Relaxed structures: Ti2ZnAl

Films of Ti2ZnAl with (110) faces were cut to different thicknesses. Each has the bulk's composition, and bare surfaces. The in-plane lattice was held at the bulk's, and all atoms relaxed.

Ti2ZnAl (P4/mmm), relaxed in r2SCAN:
{"group": "P4/mmm", "cell": {"a": 2.812, "c": 7.884}, "sites": [["Al", "1d", 0.5, 0.5, 0.5], ["Ti", "2g", 0, 0, 0.2461], ["Zn", "1c", 0.5, 0.5, 0]]}

Ti2ZnAl (P4/mmm), relaxed in PBEsol:
{"group": "P4/mmm", "cell": {"a": 2.789, "c": 7.848}, "sites": [["Al", "1d", 0.5, 0.5, 0.5], ["Ti", "2g", 0, 0, 0.2456], ["Zn", "1c", 0.5, 0.5, 0]]}

The (110) surface of Ti2ZnAl (P4/mmm), 3.9 Å film, relaxed in r2SCAN:
8
Lattice="7.8814 0 0 0 3.9779 0 0 0 14.9724" pbc="T T F"
Al 3.941 0 6.526
Ti 2.008 1.989 6.539
Ti 5.873 1.989 6.539
Zn 0 0 6.688
Zn 0 1.989 8.285
Ti 2.008 0 8.433
Ti 5.873 0 8.433
Al 3.941 1.989 8.446

The (110) surface of Ti2ZnAl (P4/mmm), 3.9 Å film, relaxed in PBEsol:
8
Lattice="7.8479 0 0 0 3.9449 0 0 0 14.9724" pbc="T T F"
Al 3.924 0 6.529
Ti 1.977 1.972 6.553
Ti 5.87 1.972 6.553
Zn 0 0 6.662
Zn 0 1.972 8.31
Ti 1.977 0 8.419
Ti 5.87 0 8.419
Al 3.924 1.972 8.443

The (110) surface of Ti2ZnAl (P4/mmm), 5.9 Å film, relaxed in r2SCAN:
12
Lattice="7.8814 0 0 0 3.9779 0 0 0 16.9448" pbc="T T F"
Al 3.941 0 6.452
Ti 1.965 1.989 6.503
Ti 5.917 1.989 6.503
Zn 0 0 6.663
Ti 2.014 0 8.472
Ti 5.867 0 8.472
Zn 0 1.989 8.472
Al 3.941 1.989 8.472
Zn 0 0 10.282
Ti 1.965 1.989 10.442
Ti 5.917 1.989 10.442
Al 3.941 0 10.493

The (110) surface of Ti2ZnAl (P4/mmm), 5.9 Å film, relaxed in PBEsol:
12
Lattice="7.8479 0 0 0 3.9449 0 0 0 16.9448" pbc="T T F"
Al 3.924 0 6.46
Ti 1.942 1.972 6.535
Ti 5.906 1.972 6.535
Zn 0 0 6.652
Ti 1.995 0 8.472
Ti 5.853 0 8.472
Zn 0 1.972 8.472
Al 3.924 1.972 8.472
Zn 0 0 10.293
Ti 1.942 1.972 10.41
Ti 5.906 1.972 10.41
Al 3.924 0 10.485

The (110) surface of Ti2ZnAl (P4/mmm), 7.9 Å film, relaxed in r2SCAN:
16
Lattice="7.8814 0 0 0 3.9779 0 0 0 18.9172" pbc="T T F"
Al 3.941 0 6.456
Ti 1.944 1.989 6.519
Ti 5.938 1.989 6.519
Zn 0 0 6.609
Al 3.941 1.989 8.406
Ti 1.974 0 8.472
Ti 5.907 0 8.472
Zn 0 1.989 8.455
Ti 1.974 1.989 10.445
Ti 5.907 1.989 10.445
Zn 0 0 10.462
Al 3.941 0 10.512
Zn 0 1.989 12.308
Ti 1.944 0 12.399
Ti 5.938 0 12.399
Al 3.941 1.989 12.461

The (110) surface of Ti2ZnAl (P4/mmm), 7.9 Å film, relaxed in PBEsol:
16
Lattice="7.8479 0 0 0 3.9449 0 0 0 18.9172" pbc="T T F"
Al 3.924 0 6.471
Zn 0 0 6.625
Ti 1.928 1.972 6.55
Ti 5.92 1.972 6.55
Al 3.924 1.972 8.415
Ti 1.959 0 8.48
Ti 5.889 0 8.48
Zn 0 1.972 8.47
Zn 0 0 10.447
Ti 1.959 1.972 10.437
Ti 5.889 1.972 10.437
Al 3.924 0 10.502
Zn 0 1.972 12.292
Ti 1.928 0 12.367
Ti 5.92 0 12.367
Al 3.924 1.972 12.446

The (110) surface of Ti2ZnAl (P4/mmm), 9.9 Å film, relaxed in r2SCAN:
20
Lattice="7.8814 0 0 0 3.9779 0 0 0 20.8897" pbc="T T F"
Al 3.941 0 6.453
Ti 1.942 1.989 6.495
Ti 5.939 1.989 6.495
Zn 0 0 6.59
Zn 0 1.989 8.447
Al 3.941 1.989 8.398
Ti 1.958 0 8.466
Ti 5.924 0 8.466
Zn 0 0 10.445
Al 3.941 0 10.445
Ti 1.967 1.989 10.445
Ti 5.915 1.989 10.445
Ti 1.958 0 12.424
Ti 5.924 0 12.424
Zn 0 1.989 12.443
Al 3.941 1.989 12.491
Zn 0 0 14.3
Al 3.941 0 14.437
Ti 1.942 1.989 14.394
Ti 5.939 1.989 14.394

The (110) surface of Ti2ZnAl (P4/mmm), 9.9 Å film, relaxed in PBEsol:
20
Lattice="7.8479 0 0 0 3.9449 0 0 0 20.8897" pbc="T T F"
Al 3.924 0 6.472
Ti 1.926 1.972 6.536
Ti 5.922 1.972 6.536
Zn 0 0 6.613
Al 3.924 1.972 8.414
Ti 1.944 0 8.481
Ti 5.904 0 8.481
Zn 0 1.972 8.473
Zn 0 0 10.445
Al 3.924 0 10.445
Ti 1.957 1.972 10.445
Ti 5.891 1.972 10.445
Ti 1.944 0 12.409
Ti 5.904 0 12.409
Zn 0 1.972 12.417
Al 3.924 1.972 12.475
Zn 0 0 14.277
Al 3.924 0 14.418
Ti 1.926 1.972 14.354
Ti 5.922 1.972 14.354
